Tetragonal AgCu2PO4 from first principles

This crystal was derived from AgCu2PS4 (I-42m) by replacing S by O.

Method
We optimised the atoms and lattice with plane-wave r2SCAN in VASP, keeping the symmetry. We then ran LDA+U (GPAW; U = 5.0 eV on Cu 3d) and RPA@r2SCAN (VASP) on the result. For comparison we relaxed it with PBEsol (VASP).

Computing times, on virtual CPUs of a shared Intel Xeon server
Method | k-points | One run
r2SCAN (VASP) | 11×11×11 | not given
PBEsol (VASP) | 11×11×11 | not given
LDA+U (GPAW) | 11×11×11 | 3.3 min on 6 CPUs
RPA@r2SCAN (VASP) | n/a | not given
One run is the wall time to compute the 8-atom cell from scratch, at fixed geometry with those k-points, plus any analysis of its bands, orbitals and charges, which differs between methods. The RPA's time for a cell covers about twenty starts of its program, on the primitive cell and several k-meshes, which count as one run.

A machine-learned potential finds that this structure, once disturbed, distorts and gains at least 45 meV per atom. The formation energy's elemental references include orthorhombic P. The RPA's numerical error is about 5 meV per atom in a crystal with a clear gap and 15 in one without, or at times three times that, so it doesn't resolve smaller differences. The density of states is a broadened average over interpolated bands, and can be 20% or more from the value at the Fermi level itself.

Properties
Property | Method and value
Band gap (eV) | r2SCAN gives 0.00, PBEsol gives 0.00, LDA+U gives 0.11
Formation energy (eV/atom) | r2SCAN gives −1.253, PBEsol gives −1.103, RPA@r2SCAN gives −1.244
Volume per atom (Å³) | r2SCAN gives 11.75, PBEsol gives 11.63
Density of states at E_F (states/eV per atom) | r2SCAN gives 0.65, PBEsol gives 0.80
Highest phonon at Γ (cm⁻¹) | PBEsol gives 932

It has no band gap in r2SCAN, and the states at the Fermi level are mainly Cu d.

Stability
At 0 K, r2SCAN finds a vibration that is very soft or unstable.

Structure
data_AgCu2PO4
_symmetry_space_group_name_H-M 'I-42m'
_symmetry_Int_Tables_number 121
_cell_length_a 5.03
_cell_length_b 5.03
_cell_length_c 7.434
_cell_angle_alpha 90
_cell_angle_beta 90
_cell_angle_gamma 90
loop_
_atom_site_label
_atom_site_fract_x
_atom_site_fract_y
_atom_site_fract_z
P1 0 0 0.5
O1 0.3233 0.3233 0.121
Cu1 0 0.5 0.25
Ag1 0 0 0